Relaxed structures: Ti3NbGe5Si3

In Ti3NbGe5Si3, one Ge atom in 15 (next to 4 Ge, 1 Nb, 5 Si and 4 Ti) was replaced by Cu, Zn or Bi. All runs used one cell of 36 atoms, in which the atoms and the lattice relaxed.

Ti3NbGe5Si3 (P2), relaxed in HSE06:
{"group": "P2", "cell": {"a": 4.925, "b": 8.477, "c": 4.982, "beta": 119.61}, "sites": [["Ge", "1a", 0, 0.8423, 0], ["Ge", "1b", 0, 0.5802, 0.5], ["Ge", "1b", 0, 0.9227, 0.5], ["Ge", "1c", 0.5, 0.6588, 0], ["Ge", "1d", 0.5, 0.4091, 0.5], ["Nb", "1d", 0.5, 0.7523, 0.5], ["Si", "1a", 0, 0.1659, 0], ["Si", "1c", 0.5, 0.3299, 0], ["Si", "1d", 0.5, 0.0894, 0.5], ["Ti", "1a", 0, 0.495, 0], ["Ti", "1b", 0, 0.2488, 0.5], ["Ti", "1c", 0.5, 0.0056, 0]]}

Cu substituting for Ge (next to 4 Ge, 1 Nb, 5 Si and 4 Ti) in Ti3NbGe5Si3 (P2), 1 in 15, relaxed in r2SCAN:
36
Lattice="0 8.4793 0 -7.3942 0 4.3488 7.4052 0 4.3672" pbc="T T T"
Si 0.012 1.45 0.017
Si -3.705 0.759 2.182
Si 1.236 0.914 2.181
Ti -1.265 2.086 2.176
Cu 1.236 3.425 2.181
Ge -3.699 3.456 2.219
Ge -1.089 4.826 2.187
Ge 3.561 4.826 2.174
Nb -3.698 6.367 2.178
Nb 1.236 6.437 2.181
Ge -1.231 7.821 2.177
Ge 3.703 7.821 2.184
Ti 0.009 0.04 4.344
Si 2.46 1.45 4.344
Si 0.103 2.804 4.274
Ge 0.037 5.581 4.348
Ti -4.931 0.04 4.366
Ti 4.939 0.057 4.364
Si -2.461 1.418 4.355
Si -5.026 2.804 4.436
Si 4.939 2.828 4.364
Ti -2.461 4.22 4.355
Ti 2.488 4.209 4.418
Ge 4.939 5.545 4.364
Ge -4.959 5.581 4.362
Ge -2.461 7.117 4.355
Ge 2.487 7.148 4.363
Ge 7.39 7.148 4.365
Si -1.217 0.759 6.527
Ti -3.657 2.086 6.534
Ti 1.241 2.114 6.539
Ge -1.223 3.456 6.491
Ge 1.241 4.91 6.539
Nb -1.224 6.367 6.532
Ge 1.241 7.829 6.539
Ti -0.005 4.209 8.659

Cu substituting for Ge (next to 4 Ge, 1 Nb, 5 Si and 4 Ti) in Ti3NbGe5Si3 (P2), 1 in 15, relaxed in PBEsol:
36
Lattice="0 8.4006 0 -7.3503 0 4.336 7.3622 0 4.3559" pbc="T T T"
Si 0.006 1.439 0.012
Si -3.682 0.742 2.175
Si 1.229 0.892 2.175
Ti -1.255 2.069 2.169
Ge -3.677 3.435 2.212
Cu 1.229 3.402 2.175
Ge -1.089 4.783 2.178
Ge 3.547 4.783 2.171
Nb -3.675 6.308 2.172
Nb 1.229 6.374 2.175
Ge -1.222 7.751 2.171
Ge 3.68 7.751 2.178
Ti 0.009 0.035 4.333
Si -2.446 1.421 4.343
Si 2.452 1.439 4.338
Si 0.097 2.777 4.264
Ti -2.446 4.188 4.343
Ge -4.927 5.538 4.348
Ge 0.034 5.538 4.337
Ge -2.446 7.045 4.343
Ti -4.901 0.035 4.353
Ti 4.91 0.048 4.353
Si -4.989 2.777 4.421
Si 4.91 2.788 4.353
Ti 2.472 4.17 4.403
Ge 4.91 5.505 4.353
Ge 2.472 7.067 4.351
Ge 7.348 7.067 4.354
Si -1.211 0.742 6.51
Ti -3.638 2.069 6.516
Ti 1.235 2.096 6.521
Ge -1.216 3.435 6.473
Ge 1.235 4.862 6.521
Nb -1.217 6.308 6.513
Ge 1.235 7.76 6.521
Ti -0.002 4.17 8.639

Cu substituting for Ge (next to 4 Ge, 1 Nb, 5 Si and 4 Ti) in Ti3NbGe5Si3 (P2), 1 in 15, relaxed in HSE06:
36
Lattice="0 8.4586 0 -7.3788 0 4.3315 7.3882 0 4.3474" pbc="T T T"
Si 0.012 1.456 0.017
Si -3.694 0.741 2.173
Si 1.233 0.876 2.171
Ti -1.263 2.075 2.167
Cu 1.233 3.439 2.171
Ge -3.687 3.463 2.212
Ge -1.089 4.813 2.173
Ge 3.554 4.813 2.169
Nb -3.69 6.349 2.17
Nb 1.233 6.433 2.171
Ge -1.229 7.799 2.168
Ge 3.694 7.799 2.175
Ti -4.919 0.041 4.347
Ti 0.007 0.041 4.326
Ti 4.927 0.062 4.345
Si -2.456 1.432 4.337
Si 2.454 1.456 4.325
Si 0.087 2.795 4.267
Si 4.927 2.819 4.345
Ti -2.456 4.214 4.337
Ge 4.927 5.54 4.345
Ge -4.952 5.576 4.346
Ge 0.039 5.576 4.328
Ge -2.456 7.09 4.337
Ge 2.481 7.118 4.346
Ge 7.373 7.118 4.343
Si -5 2.795 4.407
Ti 2.485 4.201 4.407
Si -1.219 0.741 6.5
Ti -3.65 2.075 6.507
Ti 1.238 2.109 6.51
Ge -1.225 3.463 6.462
Ge 1.238 4.889 6.51
Nb -1.223 6.349 6.504
Ge 1.238 7.81 6.51
Ti -0.009 4.201 8.614

Zn substituting for Ge (next to 4 Ge, 1 Nb, 5 Si and 4 Ti) in Ti3NbGe5Si3 (P2), 1 in 15, relaxed in r2SCAN:
36
Lattice="0 8.4915 0 -7.4055 0 4.3517 7.4131 0 4.3644" pbc="T T T"
Si 0.017 1.451 0.022
Si -3.706 0.764 2.179
Si 1.237 0.815 2.18
Ti -1.263 2.088 2.181
Ge -3.701 3.462 2.209
Zn 1.237 3.482 2.18
Ge -1.146 4.869 2.175
Ge 3.619 4.869 2.185
Nb -3.702 6.376 2.181
Nb 1.237 6.451 2.18
Ge -1.237 7.829 2.176
Ge 3.711 7.829 2.184
Si 2.457 1.451 4.338
Si 0.053 2.805 4.319
Ge 0.029 5.581 4.343
Ti -4.935 0.04 4.361
Ti 0.003 0.04 4.351
Ti 4.943 0.059 4.362
Si -2.466 1.414 4.356
Si -4.984 2.805 4.393
Si 4.943 2.821 4.362
Ti -2.466 4.221 4.356
Ti 2.493 4.218 4.415
Ge -4.961 5.581 4.369
Ge 4.943 5.563 4.362
Ge -2.466 7.135 4.356
Ge 2.486 7.16 4.366
Ge 7.401 7.16 4.359
Si -1.226 0.764 6.533
Ti -3.669 2.088 6.531
Ti 1.241 2.11 6.538
Ge -1.231 3.462 6.503
Ge 1.241 4.917 6.538
Nb -1.23 6.376 6.531
Ge 1.241 7.835 6.538
Ti -0.012 4.218 8.662

Zn substituting for Ge (next to 4 Ge, 1 Nb, 5 Si and 4 Ti) in Ti3NbGe5Si3 (P2), 1 in 15, relaxed in PBEsol:
36
Lattice="0 8.4134 0 -7.3623 0 4.3394 7.3703 0 4.3529" pbc="T T T"
Si 0.011 1.443 0.018
Si -3.684 0.746 2.172
Si 1.23 0.803 2.174
Ti -1.255 2.071 2.174
Ge -3.679 3.442 2.201
Zn 1.23 3.456 2.174
Ge -1.144 4.822 2.168
Ge 3.603 4.822 2.18
Nb -3.68 6.319 2.175
Nb 1.23 6.386 2.174
Ge -1.228 7.76 2.171
Ge 3.688 7.76 2.177
Ti -4.907 0.035 4.348
Ti 0.004 0.035 4.339
Si -2.451 1.416 4.344
Si 2.448 1.443 4.33
Si 0.051 2.774 4.307
Ti -2.451 4.187 4.344
Ge 0.026 5.539 4.333
Ge -2.451 7.06 4.344
Ge 7.359 7.081 4.348
Ti 4.915 0.051 4.351
Si -4.953 2.774 4.381
Si 4.915 2.783 4.351
Ti 2.477 4.183 4.399
Ge -4.929 5.539 4.355
Ge 4.915 5.524 4.351
Ge 2.47 7.081 4.353
Si -1.219 0.746 6.516
Ti -3.648 2.071 6.514
Ti 1.234 2.092 6.52
Ge -1.224 3.442 6.486
Ge 1.234 4.868 6.52
Nb -1.223 6.319 6.513
Ge 1.234 7.768 6.52
Ti -0.01 4.183 8.641

Zn substituting for Ge (next to 4 Ge, 1 Nb, 5 Si and 4 Ti) in Ti3NbGe5Si3 (P2), 1 in 15, relaxed in HSE06:
36
Lattice="0 8.4694 0 -7.3882 0 4.3341 7.3958 0 4.3467" pbc="T T T"
Si 0.015 1.454 0.021
Si -3.695 0.746 2.17
Si 1.234 0.79 2.171
Ti -1.261 2.079 2.172
Ge -3.689 3.468 2.2
Zn 1.234 3.486 2.171
Ge -1.146 4.855 2.163
Ge 3.614 4.855 2.18
Nb -3.693 6.36 2.173
Nb 1.234 6.44 2.171
Ge -1.233 7.806 2.167
Ge 3.701 7.806 2.175
Ti -4.923 0.042 4.342
Ti 0.003 0.042 4.335
Ti 4.932 0.062 4.345
Si -2.46 1.421 4.338
Si 2.452 1.454 4.322
Si 0.043 2.796 4.309
Si 4.932 2.811 4.345
Ti -2.46 4.209 4.338
Ge 0.03 5.576 4.325
Ge 4.932 5.559 4.345
Ge -2.46 7.107 4.338
Ge 2.48 7.13 4.349
Ge 7.384 7.13 4.34
Si -4.963 2.796 4.368
Ti 2.489 4.208 4.402
Ge -4.95 5.576 4.351
Si -1.225 0.746 6.507
Ti -3.659 2.079 6.505
Ti 1.238 2.103 6.512
Ge -1.231 3.468 6.476
Ge 1.238 4.898 6.512
Nb -1.227 6.36 6.504
Ge 1.238 7.815 6.512
Ti -0.014 4.208 8.622

Bi substituting for Ge (next to 4 Ge, 1 Nb, 5 Si and 4 Ti) in Ti3NbGe5Si3 (P2), 1 in 15, relaxed in r2SCAN:
36
Lattice="0 8.579 0 -7.4707 0 4.3769 7.469 0 4.3739" pbc="T T T"
Si 1.245 0.664 2.187
Ti -1.283 2.1 2.191
Ge -3.7 3.514 2.171
Bi 1.245 3.487 2.187
Ge -1.299 5.048 2.185
Nb 1.245 6.493 2.187
Ge -1.255 7.907 2.183
Si -4.835 2.766 4.27
Ti -4.978 0.042 4.375
Ti -0.004 0.042 4.377
Ti 4.979 0.061 4.374
Si -2.491 1.366 4.376
Si 2.499 1.404 4.391
Si 4.979 2.845 4.374
Ti -2.491 4.24 4.376
Ti 2.545 4.299 4.434
Ge -4.982 5.658 4.369
Ge 0.001 5.658 4.383
Ge 4.979 5.662 4.374
Ge -2.491 7.245 4.376
Ge 2.49 7.254 4.381
Si -0.146 2.766 4.482
Si -1.243 0.781 6.568
Si 3.731 0.781 6.557
Ti -3.698 2.1 6.561
Ti 1.244 2.132 6.563
Ge -1.281 3.514 6.581
Ge -3.682 5.048 6.566
Ge 1.244 4.972 6.563
Nb -1.243 6.461 6.564
Nb 3.73 6.461 6.562
Ge -3.726 7.907 6.568
Ge 1.244 7.921 6.563
Si -0.012 1.404 8.735
Ti -0.058 4.299 8.692
Ge -0.003 7.254 8.745

Bi substituting for Ge (next to 4 Ge, 1 Nb, 5 Si and 4 Ti) in Ti3NbGe5Si3 (P2), 1 in 15, relaxed in PBEsol:
36
Lattice="0 8.4951 0 -7.421 0 4.363 7.4222 0 4.3649" pbc="T T T"
Si 1.237 0.65 2.182
Ti -1.274 2.086 2.186
Ge -3.679 3.492 2.163
Bi 1.237 3.459 2.182
Ge -1.291 4.99 2.179
Nb 1.237 6.428 2.182
Ge -1.248 7.839 2.178
Si -4.812 2.733 4.26
Ti -4.945 0.036 4.362
Ti -0.002 0.036 4.366
Ti 4.948 0.055 4.365
Si -2.473 1.362 4.364
Si 2.482 1.406 4.377
Si 4.948 2.806 4.365
Ti -2.473 4.199 4.364
Ti 2.529 4.257 4.42
Ge -4.949 5.609 4.357
Ge 0.002 5.609 4.37
Ge 4.948 5.621 4.365
Ge -2.473 7.155 4.364
Ge 2.475 7.169 4.369
Si -0.134 2.733 4.468
Si 3.708 0.76 6.541
Ti -3.673 2.086 6.541
Ti 1.238 2.114 6.546
Ge 1.238 4.919 6.546
Ge -3.655 4.99 6.548
Nb -1.231 6.399 6.546
Nb 3.707 6.399 6.546
Ge -3.699 7.839 6.549
Ge 1.238 7.849 6.546
Si -1.232 0.76 6.552
Ge -1.268 3.492 6.564
Si -0.006 1.406 8.715
Ti -0.053 4.257 8.672
Ge 0 7.169 8.723

Bi substituting for Ge (next to 4 Ge, 1 Nb, 5 Si and 4 Ti) in Ti3NbGe5Si3 (P2), 1 in 15, relaxed in HSE06:
36
Lattice="0 8.5508 0 -7.4423 0 4.3573 7.4402 0 4.3534" pbc="T T T"
Si 1.24 0.66 2.177
Ti -1.277 2.095 2.183
Ge -3.688 3.511 2.161
Bi 1.24 3.479 2.177
Ge -1.294 5.026 2.175
Nb 1.24 6.467 2.177
Ge -1.251 7.88 2.174
Si -4.828 2.763 4.255
Ti -4.96 0.044 4.356
Ti -0.003 0.044 4.356
Ti 4.96 0.061 4.354
Si -2.482 1.365 4.356
Si 2.488 1.408 4.369
Si 4.96 2.836 4.354
Ti -2.482 4.225 4.356
Ti 2.533 4.285 4.411
Ge -4.963 5.644 4.35
Ge 0 5.644 4.362
Ge 4.96 5.652 4.354
Ge -2.482 7.209 4.356
Ge 2.48 7.222 4.36
Si -0.135 2.763 4.457
Si -1.239 0.765 6.539
Si 3.716 0.765 6.526
Ti -3.686 2.095 6.529
Ti 1.239 2.125 6.533
Ge -3.669 5.026 6.537
Ge 1.239 4.954 6.533
Nb -1.238 6.437 6.535
Nb 3.715 6.437 6.531
Ge -3.712 7.88 6.538
Ge 1.239 7.893 6.533
Ge -1.275 3.511 6.551
Si -0.011 1.408 8.697
Ti -0.056 4.285 8.654
Ge -0.003 7.222 8.705
